Computed properties of Mn2Pt6B (Fm-3m)

Mn2Pt6B was built from Ti2Co6B (Fm-3m) by replacing Co by Pt, then replacing Ti by Mn.

VASP relaxed the cell in r2SCAN, with PBE PAW potentials (B, Mn_pv, Pt), a 520 eV cutoff, Gaussian smearing of 0.1 eV. A copy was also relaxed with PBEsol (Quantum ESPRESSO) and the machine-learned potential PET-OMat-S.

Computing times, on virtual CPUs of a shared Intel Xeon server
Method | k-points | One run
r2SCAN (VASP) | 7×7×7 | not given
PBEsol (Quantum ESPRESSO) | 7×7×7 | 80 s on 8 CPUs
rSCAN (VASP) | 7×7×7 | not given
MS-PBEl (VASP) | 7×7×7 | not given
PET-OMat-S | n/a | under 1 s on 1 CPU
PBEsol+DMFT (w2dynamics) | 12×12×12 | not given
One run is the wall time to compute the 9-atom cell from scratch, at fixed geometry with those k-points, plus any analysis of its bands, orbitals and charges, which differs between methods. DMFT's k-points and times are for primitive cells, which can have fewer atoms, and one run covers its bands and all the iterations of its loop.

The formation energy's elemental references include antiferromagnetic fcc Mn. The density of states is a broadened average over interpolated bands, and can be 20% or more from the value at the Fermi level itself. Bulk Mn2Pt6B was computed with parallel spins. At its relaxed geometry under PBEsol, one antiparallel start ends about 120 meV per magnetic atom higher, and no other order was tried.

Formation energy (eV/atom): r2SCAN gives −0.544, PBEsol gives −0.329, PET-OMat-S gives −0.395
Spin moment per atom (μB): r2SCAN gives 1.07, PBEsol gives 1.05
Volume per atom (Å³): r2SCAN gives 14.60, PBEsol gives 14.19, PET-OMat-S gives 14.80
Bulk modulus (GPa): PET-OMat-S gives 203
Density of states at E_F (states/eV per atom): r2SCAN gives 0.41, PBEsol gives 0.40

It has no band gap in r2SCAN, and the states at the Fermi level are mainly Pt d. Dynamical mean-field theory (PBEsol+DMFT in w2dynamics; U = 6 eV and J = 0.76 eV on Mn d) describes the paramagnet at 600 K. Such results depend on U and J. The paramagnet is a metal whose carriers scatter off the localised d electrons of Mn, so no mass enhancement is given. It has unscreened d moments of up to 4.2 μB.

At 0 K, PET-OMat-S finds no imaginary vibration in a supercell of 72 atoms.

The crystal is cubic (Fm-3m). Its primitive cell in POSCAR format:
Mn2Pt6B
1.0
0 4.0349 4.0349
4.0349 0 4.0349
4.0349 4.0349 0
B Mn Pt
1 2 6
Direct
0 0 0
0.25 0.25 0.25
0.75 0.75 0.75
0.7425 0.2575 0.2575
0.2575 0.7425 0.7425
0.2575 0.7425 0.2575
0.7425 0.2575 0.7425
0.2575 0.2575 0.7425
0.7425 0.7425 0.2575